Relaxed structures: Ti4TaGa4Al

A uniaxial stress strained Ti4TaGa4Al along [001]. Positive strain is tensile. Indices refer to the conventional cell of the ordered crystal (C2/m). The atoms and the rest of the lattice relaxed, so that the only stress is the imposed one.

Ti4TaGa4Al (C2/m), -2% uniaxial strain along [001], relaxed in PBE (GPAW):
{"group": "C2/m", "cell": {"a": 8.998, "b": 4.034, "c": 8.767, "beta": 90.96}, "sites": [["Al", "2c", 0, 0, 0.5], ["Ga", "4i", 0.0986, 0.5, 0.6958], ["Ga", "4i", 0.1995, 0, 0.8972], ["Ta", "2b", 0, 0.5, 0], ["Ti", "4i", 0.1023, 0, 0.1977], ["Ti", "4i", 0.1984, 0.5, 0.4009]]}

Ti4TaGa4Al (C2/m), -1% uniaxial strain along [001], relaxed in PBE (GPAW):
{"group": "C2/m", "cell": {"a": 8.991, "b": 4.011, "c": 8.856, "beta": 90.6}, "sites": [["Al", "2c", 0, 0, 0.5], ["Ga", "4i", 0.0985, 0.5, 0.6958], ["Ga", "4i", 0.1996, 0, 0.8972], ["Ta", "2b", 0, 0.5, 0], ["Ti", "4i", 0.1024, 0, 0.1978], ["Ti", "4i", 0.1986, 0.5, 0.4009]]}

Ti4TaGa4Al (C2/m), +1% uniaxial strain along [001], relaxed in PBE (GPAW):
{"group": "C2/m", "cell": {"a": 8.98, "b": 3.967, "c": 9.035, "beta": 90.06}, "sites": [["Al", "2c", 0, 0, 0.5], ["Ga", "4i", 0.0982, 0.5, 0.6958], ["Ga", "4i", 0.1997, 0, 0.8972], ["Ta", "2b", 0, 0.5, 0], ["Ti", "4i", 0.1024, 0, 0.198], ["Ti", "4i", 0.1991, 0.5, 0.401]]}

Ti4TaGa4Al (C2/m), +2% uniaxial strain along [001], relaxed in PBE (GPAW):
{"group": "C2/m", "cell": {"a": 8.976, "b": 3.946, "c": 9.125, "beta": 90.14}, "sites": [["Al", "2c", 0, 0, 0.5], ["Ga", "4i", 0.0981, 0.5, 0.3042], ["Ga", "4i", 0.1997, 0, 0.1028], ["Ta", "2b", 0, 0.5, 0], ["Ti", "4i", 0.1023, 0, 0.8019], ["Ti", "4i", 0.1993, 0.5, 0.599]]}

Ti4TaGa4Al (C2/m), +2% uniaxial strain along [001], other dimensions held, relaxed in PBE (GPAW):
{"group": "C2/m", "cell": {"a": 8.985, "b": 3.989, "c": 9.125, "beta": 90.32}, "sites": [["Al", "2c", 0, 0, 0.5], ["Ga", "4i", 0.0984, 0.5, 0.696], ["Ga", "4i", 0.1998, 0, 0.8974], ["Ta", "2b", 0, 0.5, 0], ["Ti", "4i", 0.1019, 0, 0.1977], ["Ti", "4i", 0.1989, 0.5, 0.4009]]}
